Relaxed structures: AlBNAs

Biaxial strain was applied to AlBNAs in the (11-20) plane. Positive strain is tensile. Indices refer to the conventional cell of the ordered crystal (R3m). The atoms and the rest of the lattice relaxed, so that the only stress is the imposed one.

AlBNAs (R3m), relaxed in MS2 (VASP):
{"group": "R3m", "cell": {"a": 3.244, "c": 16.25}, "sites": [["Al", "3a", 0, 0, 0.0178], ["As", "3a", 0, 0, 0.8656], ["B", "3a", 0, 0, 0.4823], ["N", "3a", 0, 0, 0.3844]]}

AlBNAs (R3m), -1% biaxial strain in the (11-20) plane, relaxed in r2SCAN (VASP):
{"group": "Cm", "cell": {"a": 5.572, "b": 3.261, "c": 5.676, "beta": 109.1}, "sites": [["Al", "2a", 0.0171, 0, 0.0537], ["As", "2a", 0.3668, 0.5, 0.5982], ["B", "2a", 0.4822, 0, 0.4469], ["N", "2a", 0.384, 0, 0.1512]]}

AlBNAs (R3m), -1% biaxial strain in the (11-20) plane, relaxed in PBEsol (Quantum ESPRESSO):
{"group": "Cm", "cell": {"a": 5.575, "b": 3.264, "c": 5.677, "beta": 109.11}, "sites": [["Al", "2a", 0.0169, 0, 0.0537], ["As", "2a", 0.3668, 0.5, 0.5979], ["B", "2a", 0.4818, 0, 0.4459], ["N", "2a", 0.3844, 0, 0.1525]]}

AlBNAs (R3m), -1% biaxial strain in the (11-20) plane, relaxed in MS2 (VASP):
{"group": "Cm", "cell": {"a": 5.562, "b": 3.256, "c": 5.674, "beta": 109.07}, "sites": [["Al", "2a", 0.017, 0, 0.0536], ["As", "2a", 0.3665, 0.5, 0.5974], ["B", "2a", 0.4822, 0, 0.4472], ["N", "2a", 0.3842, 0, 0.1519]]}

AlBNAs (R3m), -2% biaxial strain in the (11-20) plane, relaxed in r2SCAN (VASP):
{"group": "Cm", "cell": {"a": 5.516, "b": 3.274, "c": 5.619, "beta": 109.1}, "sites": [["Al", "2a", 0.0162, 0, 0.0541], ["As", "2a", 0.3678, 0.5, 0.5988], ["B", "2a", 0.4821, 0, 0.4472], ["N", "2a", 0.3839, 0, 0.1499]]}

AlBNAs (R3m), -2% biaxial strain in the (11-20) plane, relaxed in PBEsol (Quantum ESPRESSO):
{"group": "Cm", "cell": {"a": 5.518, "b": 3.278, "c": 5.619, "beta": 109.11}, "sites": [["Al", "2a", 0.0158, 0, 0.0541], ["As", "2a", 0.3682, 0.5, 0.5985], ["B", "2a", 0.4819, 0, 0.4462], ["N", "2a", 0.3842, 0, 0.1512]]}

AlBNAs (R3m), -2% biaxial strain in the (11-20) plane, relaxed in MS2 (VASP):
{"group": "Cm", "cell": {"a": 5.506, "b": 3.27, "c": 5.617, "beta": 109.07}, "sites": [["Al", "2a", 0.0161, 0, 0.054], ["As", "2a", 0.3676, 0.5, 0.5979], ["B", "2a", 0.4821, 0, 0.4475], ["N", "2a", 0.3841, 0, 0.1506]]}

AlBNAs (R3m), -3% biaxial strain in the (11-20) plane, relaxed in r2SCAN (VASP):
{"group": "Cm", "cell": {"a": 5.46, "b": 3.289, "c": 5.561, "beta": 109.1}, "sites": [["Al", "2a", 0.015, 0, 0.0546], ["As", "2a", 0.3691, 0.5, 0.5993], ["B", "2a", 0.4823, 0, 0.4475], ["N", "2a", 0.3836, 0, 0.1486]]}

AlBNAs (R3m), -3% biaxial strain in the (11-20) plane, relaxed in PBEsol (Quantum ESPRESSO):
{"group": "Cm", "cell": {"a": 5.462, "b": 3.295, "c": 5.562, "beta": 109.11}, "sites": [["Al", "2a", 0.0143, 0, 0.0547], ["As", "2a", 0.3699, 0.5, 0.5991], ["B", "2a", 0.482, 0, 0.4464], ["N", "2a", 0.3838, 0, 0.1498]]}

AlBNAs (R3m), -3% biaxial strain in the (11-20) plane, relaxed in MS2 (VASP):
{"group": "Cm", "cell": {"a": 5.45, "b": 3.285, "c": 5.559, "beta": 109.07}, "sites": [["Al", "2a", 0.015, 0, 0.0546], ["As", "2a", 0.3689, 0.5, 0.5985], ["B", "2a", 0.4821, 0, 0.4478], ["N", "2a", 0.384, 0, 0.1492]]}

AlBNAs (R3m), -3% biaxial strain in the (11-20) plane, other dimensions held, relaxed in r2SCAN (VASP):
{"group": "Cm", "cell": {"a": 5.46, "b": 3.25, "c": 5.561, "beta": 109.1}, "sites": [["Al", "2a", 0.0157, 0, 0.0542], ["As", "2a", 0.3685, 0.5, 0.5997], ["B", "2a", 0.4822, 0, 0.4474], ["N", "2a", 0.3836, 0, 0.1487]]}

AlBNAs (R3m), -3% biaxial strain in the (11-20) plane, other dimensions held, relaxed in PBEsol (Quantum ESPRESSO):
{"group": "Cm", "cell": {"a": 5.462, "b": 3.251, "c": 5.562, "beta": 109.11}, "sites": [["Al", "2a", 0.0153, 0, 0.0542], ["As", "2a", 0.369, 0.5, 0.5996], ["B", "2a", 0.4819, 0, 0.4463], ["N", "2a", 0.3838, 0, 0.15]]}

AlBNAs (R3m), -3% biaxial strain in the (11-20) plane, other dimensions held, relaxed in MS2 (VASP):
{"group": "Cm", "cell": {"a": 5.45, "b": 3.244, "c": 5.559, "beta": 109.07}, "sites": [["Al", "2a", 0.0157, 0, 0.0541], ["As", "2a", 0.3682, 0.5, 0.5989], ["B", "2a", 0.4821, 0, 0.4476], ["N", "2a", 0.3839, 0, 0.1494]]}
